Relaxed structures: Mo5Ge3C

In Mo5Ge3C, one Mo atom in 20 (8-fold site) was replaced by W, Re or Pb. All runs used one cell of 36 atoms, in which the atoms and the lattice relaxed.

Mo5Ge3C (P63/mcm), relaxed in HSE06:
{"group": "P6_3/mcm", "cell": {"a": 7.395, "c": 5.251}, "sites": [["C", "2b", 0, 0, 0], ["Ge", "6g", 0, 0.403, 0.25], ["Mo", "4d", "1/3", "2/3", 0], ["Mo", "6g", 0, 0.2257, 0.75]]}

W substituting for Mo (8-fold site) in Mo5Ge3C (P63/mcm), 1 in 20, relaxed in r2SCAN:
{"group": "P312", "cell": {"a": 7.417, "c": 10.606}, "sites": [["C", "1a", 0, 0, 0], ["C", "1b", 0, 0, 0.5], ["C", "2g", 0, 0, 0.2498], ["Ge", "6l", 0.0002, 0.4035, 0.3751], ["Ge", "6l", 0.4037, 0.0009, 0.8745], ["Mo", "1d", "1/3", "2/3", 0.5], ["Mo", "1e", "2/3", "1/3", 0], ["Mo", "1f", "2/3", "1/3", 0.5], ["Mo", "2h", "1/3", "2/3", 0.2495], ["Mo", "2i", "2/3", "1/3", 0.2501], ["Mo", "6l", 0, 0.2262, 0.6251], ["Mo", "6l", 0.0006, 0.2269, 0.1245], ["W", "1c", "1/3", "2/3", 0]]}

W substituting for Mo (8-fold site) in Mo5Ge3C (P63/mcm), 1 in 20, relaxed in PBEsol:
{"group": "P312", "cell": {"a": 7.383, "c": 10.537}, "sites": [["C", "1a", 0, 0, 0], ["C", "1b", 0, 0, 0.5], ["C", "2g", 0, 0, 0.2499], ["Ge", "6l", 0.0001, 0.4034, 0.3751], ["Ge", "6l", 0.4036, 0.0011, 0.8744], ["Mo", "1d", "1/3", "2/3", 0.5], ["Mo", "1e", "2/3", "1/3", 0], ["Mo", "1f", "2/3", "1/3", 0.5], ["Mo", "2h", "1/3", "2/3", 0.2497], ["Mo", "2i", "2/3", "1/3", 0.2502], ["Mo", "6l", 0, 0.2265, 0.625], ["Mo", "6l", 0.0006, 0.2271, 0.1246], ["W", "1c", "1/3", "2/3", 0]]}

W substituting for Mo (8-fold site) in Mo5Ge3C (P63/mcm), 1 in 20, relaxed in HSE06:
{"group": "P312", "cell": {"a": 7.396, "c": 10.509}, "sites": [["C", "1a", 0, 0, 0], ["C", "1b", 0, 0, 0.5], ["C", "2g", 0, 0, 0.2499], ["Ge", "6l", 0.0001, 0.403, 0.3751], ["Ge", "6l", 0.4032, 0.0011, 0.8743], ["Mo", "1d", "1/3", "2/3", 0.5], ["Mo", "1e", "2/3", "1/3", 0], ["Mo", "1f", "2/3", "1/3", 0.5], ["Mo", "2h", "1/3", "2/3", 0.2498], ["Mo", "2i", "2/3", "1/3", 0.2502], ["Mo", "6l", 0.0004, 0.226, 0.1245], ["Mo", "6l", 0.2255, 0, 0.625], ["W", "1c", "1/3", "2/3", 0]]}

Re substituting for Mo (8-fold site) in Mo5Ge3C (P63/mcm), 1 in 20, relaxed in r2SCAN:
{"group": "P312", "cell": {"a": 7.411, "c": 10.593}, "sites": [["C", "1a", 0, 0, 0], ["C", "1b", 0, 0, 0.5], ["C", "2g", 0, 0, 0.2496], ["Ge", "6l", 0.0011, 0.4046, 0.8762], ["Ge", "6l", 0.4035, 0.0003, 0.3749], ["Mo", "1d", "1/3", "2/3", 0.5], ["Mo", "1e", "2/3", "1/3", 0], ["Mo", "1f", "2/3", "1/3", 0.5], ["Mo", "2h", "1/3", "2/3", 0.2508], ["Mo", "2i", "2/3", "1/3", 0.2497], ["Mo", "6l", 0.0002, 0.2265, 0.1249], ["Mo", "6l", 0.227, 0.0002, 0.6251], ["Re", "1c", "1/3", "2/3", 0]]}

Re substituting for Mo (8-fold site) in Mo5Ge3C (P63/mcm), 1 in 20, relaxed in PBEsol:
{"group": "P312", "cell": {"a": 7.377, "c": 10.525}, "sites": [["C", "1a", 0, 0, 0], ["C", "1b", 0, 0, 0.5], ["C", "2g", 0, 0, 0.2497], ["Ge", "6l", 0.0009, 0.4042, 0.8759], ["Ge", "6l", 0.4033, 0.0003, 0.375], ["Mo", "1d", "1/3", "2/3", 0.5], ["Mo", "1e", "2/3", "1/3", 0], ["Mo", "1f", "2/3", "1/3", 0.5], ["Mo", "2h", "1/3", "2/3", 0.2509], ["Mo", "2i", "2/3", "1/3", 0.2497], ["Mo", "6l", 0.0002, 0.2267, 0.1249], ["Mo", "6l", 0.2271, 0.0002, 0.6251], ["Re", "1c", "1/3", "2/3", 0]]}

Re substituting for Mo (8-fold site) in Mo5Ge3C (P63/mcm), 1 in 20, relaxed in HSE06:
{"group": "P312", "cell": {"a": 7.389, "c": 10.497}, "sites": [["C", "1a", 0, 0, 0], ["C", "1b", 0, 0, 0.5], ["C", "2g", 0, 0, 0.2496], ["Ge", "6l", 0.0006, 0.404, 0.876], ["Ge", "6l", 0.403, 0.0003, 0.375], ["Mo", "1d", "1/3", "2/3", 0.5], ["Mo", "1e", "2/3", "1/3", 0], ["Mo", "1f", "2/3", "1/3", 0.5], ["Mo", "2h", "1/3", "2/3", 0.251], ["Mo", "2i", "2/3", "1/3", 0.2498], ["Mo", "6l", 0.0004, 0.2259, 0.125], ["Mo", "6l", 0.2263, 0.0002, 0.625], ["Re", "1c", "1/3", "2/3", 0]]}

Pb substituting for Mo (8-fold site) in Mo5Ge3C (P63/mcm), 1 in 20, relaxed in r2SCAN:
{"group": "P312", "cell": {"a": 7.452, "c": 10.762}, "sites": [["C", "1a", 0, 0, 0], ["C", "1b", 0, 0, 0.5], ["C", "2g", 0, 0, 0.2521], ["Ge", "6l", 0.0034, 0.4047, 0.3777], ["Ge", "6l", 0.4095, 0.0155, 0.8599], ["Mo", "1d", "1/3", "2/3", 0.5], ["Mo", "1e", "2/3", "1/3", 0], ["Mo", "1f", "2/3", "1/3", 0.5], ["Mo", "2h", "1/3", "2/3", 0.2476], ["Mo", "2i", "2/3", "1/3", 0.2597], ["Mo", "6l", 0.0001, 0.2256, 0.6221], ["Mo", "6l", 0.0051, 0.2254, 0.1263], ["Pb", "1c", "1/3", "2/3", 0]]}

Pb substituting for Mo (8-fold site) in Mo5Ge3C (P63/mcm), 1 in 20, relaxed in PBEsol:
{"group": "P312", "cell": {"a": 7.419, "c": 10.682}, "sites": [["C", "1a", 0, 0, 0], ["C", "1b", 0, 0, 0.5], ["C", "2g", 0, 0, 0.2521], ["Ge", "6l", 0.0032, 0.4044, 0.3775], ["Ge", "6l", 0.4091, 0.0151, 0.8604], ["Mo", "1d", "1/3", "2/3", 0.5], ["Mo", "1e", "2/3", "1/3", 0], ["Mo", "1f", "2/3", "1/3", 0.5], ["Mo", "2h", "1/3", "2/3", 0.2479], ["Mo", "2i", "2/3", "1/3", 0.2595], ["Mo", "6l", 0, 0.2257, 0.6221], ["Mo", "6l", 0.0045, 0.2256, 0.1261], ["Pb", "1c", "1/3", "2/3", 0]]}

Pb substituting for Mo (8-fold site) in Mo5Ge3C (P63/mcm), 1 in 20, relaxed in HSE06:
{"group": "P312", "cell": {"a": 7.434, "c": 10.648}, "sites": [["C", "1a", 0, 0, 0], ["C", "1b", 0, 0, 0.5], ["C", "2g", 0, 0, 0.2521], ["Ge", "6l", 0.0031, 0.4038, 0.3777], ["Ge", "6l", 0.4083, 0.0151, 0.8606], ["Mo", "1d", "1/3", "2/3", 0.5], ["Mo", "1e", "2/3", "1/3", 0], ["Mo", "1f", "2/3", "1/3", 0.5], ["Mo", "2h", "1/3", "2/3", 0.2481], ["Mo", "2i", "2/3", "1/3", 0.2588], ["Mo", "6l", 0.0049, 0.2243, 0.1263], ["Mo", "6l", 0.2249, 0.0001, 0.6222], ["Pb", "1c", "1/3", "2/3", 0]]}
